Relaxed structures: TaNb2N3

In TaNb2N3, every Nb atom was replaced by V, Mo or W. Each began in the structure of TaNb2N3, and the atoms and the lattice relaxed within its symmetry.

TaNb2N3 (P-3m1), unstable to distortion according to a learned potential, relaxed in PBEsol (VASP):
{"group": "P-3m1", "cell": {"a": 3.098, "c": 7.58}, "sites": [["N", "1b", 0, 0, 0.5], ["N", "2d", "1/3", "2/3", 0.838], ["Nb", "2d", "1/3", "2/3", 0.3327], ["Ta", "1a", 0, 0, 0]]}

TaV2N3 (P-3m1), unstable to distortion according to a learned potential, relaxed in PBEsol (VASP):
{"group": "P-3m1", "cell": {"a": 2.965, "c": 7.244}, "sites": [["N", "1b", 0, 0, 0.5], ["N", "2d", "1/3", "2/3", 0.8177], ["Ta", "1a", 0, 0, 0], ["V", "2d", "1/3", "2/3", 0.3438]]}

TaMo2N3 (P-3m1), unstable to distortion according to a learned potential, relaxed in PBEsol (VASP):
{"group": "P-3m1", "cell": {"a": 3.096, "c": 7.325}, "sites": [["Mo", "2d", "1/3", "2/3", 0.326], ["N", "1b", 0, 0, 0.5], ["N", "2d", "1/3", "2/3", 0.8374], ["Ta", "1a", 0, 0, 0]]}

TaW2N3 (P-3m1), held on the lattice of TaNb2N3, relaxed in PBEsol (VASP):
{"group": "P-3m1", "cell": {"a": 3.098, "c": 7.58}, "sites": [["N", "1b", 0, 0, 0.5], ["N", "2d", "1/3", "2/3", 0.8358], ["Ta", "1a", 0, 0, 0], ["W", "2d", "1/3", "2/3", 0.3222]]}
